Relaxed structures: TiPtSTe3

In TiPtSTe3, one Te atom in 12 (site 2 of 3) was replaced by Se, Sb or Bi. All runs used one cell of 24 atoms, in which the atoms and the lattice relaxed.

Se substituting for Te (site 2 of 3) in TiPtSTe3 (Pm), 1 in 12, relaxed in PBE+D3(BJ) (VASP):
24
Lattice="-5.7152 0 6.0333 6.1413 0 6.3991 -5.9282 7.4893 -0.1829" pbc="T T T"
Te -1.396 0 2.102
Te -1.386 3.774 2.097
Te -4.454 5.629 2.87
Te 1.474 1.861 3.053
Ti -5.959 3.767 4.383
Ti -0.015 0 4.574
Ti -0.031 3.722 4.566
S -7.335 5.634 4.95
S -1.396 5.622 5.046
S -1.407 1.856 5.133
Te -3.945 0 6.005
Te -3.934 3.766 6.007
Te 2.05 0 6.153
Te 1.994 3.723 6.19
Pt -5.74 1.881 6.798
Pt -5.689 5.653 6.84
Pt 0.24 1.836 7.023
Pt 0.188 5.608 6.981
Se -0.99 0 8.286
Te -1.173 3.716 8.314
Te -4.179 5.59 9.105
Te 1.749 1.899 9.288
Ti 0.204 0 10.701
S -1.183 1.868 11.262

Sb substituting for Te (site 2 of 3) in TiPtSTe3 (Pm), 1 in 12, relaxed in PBE+D3(BJ) (VASP):
24
Lattice="-5.653 0 6.1086 6.0611 0 6.4672 -5.857 7.5394 -0.1793" pbc="T T T"
Te -1.35 0 2.116
Te -1.376 3.773 2.115
Te -4.355 5.648 2.917
Ti -5.866 3.748 4.425
Ti -0.019 0 4.608
Ti -0.008 3.792 4.604
S -7.234 5.652 4.947
S -1.377 1.887 5.126
S -1.377 5.665 5.174
Te -3.845 3.755 6.044
Te -3.825 0 6.105
Te 2.012 3.785 6.223
Te 1.965 0 6.271
Pt -5.623 1.892 6.916
Pt -5.682 5.649 6.862
Pt 0.175 1.891 7.041
Pt 0.234 5.647 7.095
Sb -1.149 0 8.439
Te -1.172 3.766 8.403
Te -4.151 1.891 9.205
Te -4.242 5.69 9.174
Te 1.615 1.849 9.354
Ti 0.211 0 10.959
S -1.173 1.875 11.462

Bi substituting for Te (site 2 of 3) in TiPtSTe3 (Pm), 1 in 12, relaxed in PBE+D3(BJ) (VASP):
24
Lattice="-5.674 0 6.1053 6.1079 0 6.4876 -5.8909 7.5458 -0.1912" pbc="T T T"
Te -1.349 0 2.118
Te -1.368 3.773 2.116
Te -4.387 5.647 2.911
Ti -5.879 3.738 4.42
Ti -0.015 0 4.618
Ti 0.012 3.808 4.611
S -7.248 5.647 4.941
S -1.357 1.899 5.132
S -1.359 5.675 5.196
Te -3.848 3.745 6.032
Te -3.833 0 6.096
Te 2.043 3.801 6.223
Te 1.968 0 6.286
Pt -5.691 5.63 6.839
Pt -5.633 1.892 6.919
Pt 0.2 1.915 7.03
Pt 0.258 5.654 7.11
Te -1.151 3.772 8.412
Bi -1.254 0 8.472
Te -4.17 1.899 9.208
Te -4.265 5.706 9.161
Te 1.626 1.84 9.352
Ti 0.247 0 10.996
S -1.142 1.871 11.492
